Relaxed structures: HfGeO4

In HfGeO4, one Hf atom in 4 was replaced by Sc, Zr or Nb. All runs used one cell of 24 atoms, in which the atoms and the lattice relaxed.

Sc substituting for Hf in HfGeO4 (I41/a), 1 in 4, spin-polarized, relaxed in PBE:
24
Lattice="-2.4507 -2.4493 -5.3353 -2.4507 -2.4493 5.3353 -4.9034 4.9007 0" pbc="T T T"
Hf -4.902 0.001 -5.33
O -3.772 -1.605 -4.471
O -6.032 1.607 -4.471
Ge -7.347 0.007 -2.668
Ge -2.458 -0.005 -2.668
O -3.329 -1.299 -1.799
O -6.476 1.301 -1.799
O -4.061 -3.599 -0.916
O -5.746 -1.326 -0.859
O -4.059 1.329 -0.859
O -5.744 3.601 -0.916
Sc -2.451 -2.449 -0.007
Ge -4.902 0.001 0.025
O -3.594 -0.838 0.912
O -6.211 0.84 0.912
O -3.612 -3.311 1.788
O -6.235 -1.604 1.796
O -3.569 1.606 1.796
O -6.193 3.313 1.788
Hf -7.37 0.026 2.667
Hf -2.435 -0.024 2.667
O -4.072 -1.126 3.548
O -5.733 1.128 3.548
Ge -2.451 -2.449 5.314

Zr substituting for Hf in HfGeO4 (I41/a), 1 in 4, relaxed in PBE:
24
Lattice="-2.4514 -2.4514 -5.3273 -2.4514 -2.4514 5.3273 -4.9028 4.9028 0" pbc="T T T"
Ge -2.451 -2.451 -5.325
O -3.773 -1.599 -4.459
O -6.033 1.599 -4.459
Hf -4.903 2.452 -2.664
O -3.312 -1.313 -1.796
O -6.493 1.313 -1.796
O -4.053 -3.587 -0.876
O -5.757 -1.32 -0.869
O -4.049 1.32 -0.869
O -5.753 3.587 -0.876
Zr -2.451 -2.451 0
Ge -4.903 0 -0.002
Hf -2.451 2.451 0
O -3.588 -0.851 0.877
O -6.218 0.852 0.877
O -3.59 -3.31 1.797
O -6.225 -1.598 1.792
O -3.581 1.598 1.792
O -6.215 3.311 1.797
Ge -4.905 -2.448 2.664
Hf -2.451 0 2.664
Ge -4.901 2.448 2.664
O -4.051 -1.13 3.534
O -5.755 1.13 3.534

Nb substituting for Hf in HfGeO4 (I41/a), 1 in 4, spin-polarized, relaxed in PBE:
24
Lattice="-2.4514 -2.4525 -5.2686 -2.4514 -2.4525 5.2686 -4.8979 4.9001 0" pbc="T T T"
Hf -4.9 -0.002 -5.261
O -3.754 -1.598 -4.393
O -6.046 1.593 -4.393
Hf -4.897 2.447 -2.634
O -3.273 -1.342 -1.747
O -6.527 1.337 -1.747
O -4.05 -3.591 -0.9
O -5.745 -1.323 -0.857
O -4.056 1.318 -0.857
O -5.751 3.587 -0.9
Nb -2.451 -2.452 -0.008
Ge -4.9 -0.002 0.016
O -3.566 -0.838 0.88
O -6.234 0.833 0.88
O -3.562 -3.284 1.725
O -6.239 3.279 1.725
O -6.221 -1.615 1.786
O -3.58 1.61 1.786
Ge -4.883 -2.46 2.637
Hf -2.453 0.001 2.634
Ge -4.918 2.456 2.637
O -4.049 -1.13 3.506
O -5.751 1.125 3.506
Ge -2.451 -2.452 5.251
